Triclinic Ba4Sn3PbS8 from first principles

This crystal was derived from BaSnS2 (P21/c) by replacing 25% of the Sn by Pb in an ordered pattern.

How was it computed?
The geometry is from r2SCAN (VASP, 520 eV cutoff). Single-point runs followed with the hybrid HSEsol (VASP).

Computing times, on virtual CPUs of a shared server
Method | k-points | One run
r2SCAN (VASP) | 4×2×4 | not given
GLLB-SC (GPAW) | 4×2×4 | 7.8 min on 2 CPUs
HSEsol (VASP) | 2×1×2 | not given
One run is the wall time to compute the 16-atom cell from scratch, at fixed geometry with those k-points, plus any analysis of its bands, orbitals and charges, which differs between methods.

Spin-orbit coupling is left out of the properties listed below, though the crystal holds Pb. The formation energy's elemental references include the S8 molecule.

What does the calculation predict?
Property | Method and value
Band gap (eV) | r2SCAN gives 1.98, HSEsol gives 2.28
Formation energy (eV/atom) | r2SCAN gives −1.521
Volume per atom (Å³) | r2SCAN gives 29.89
Harmonic-mean hole mass (m_e) | r2SCAN gives 0.59

In r2SCAN the gap is nearly direct; the valence edge is mainly S p, Sn s and Sn p. Local-orbital LDA in the program SIESTA disagrees on the volume per atom, giving 27.54 Å³. GLLB-SC in the program GPAW disagrees on the band gap, giving 2.92 eV.

What is known of its stability?
At 0 K, the machine-learned potential PET-OMat-S finds no imaginary vibration in a supercell of 64 atoms.

Where are the atoms?
The crystal is triclinic (P1). Its primitive cell in fractional coordinates:
a, b, c = 6.169, 12.375, 6.3 Å; α, β, γ = 90.22°, 96.06°, 89.59°
S 0.4359 0.1649 0.1309
S 0.574 0.6696 0.3891
S 0.5369 0.845 0.8809
S 0.4494 0.3457 0.6205
S 0.8847 0.3746 0.2371
S 0.9066 0.12 0.7299
S 0.126 0.62 0.7657
S 0.1059 0.8729 0.2613
Pb 0.4672 0.1298 0.6997
Sn 0.5193 0.8722 0.2878
Sn 0.5368 0.6371 0.7946
Sn 0.4705 0.3691 0.2145
Ba 0.9402 0.1196 0.2312
Ba 0.0658 0.616 0.2619
Ba 0.0202 0.8691 0.7505
Ba 0.9605 0.3744 0.7442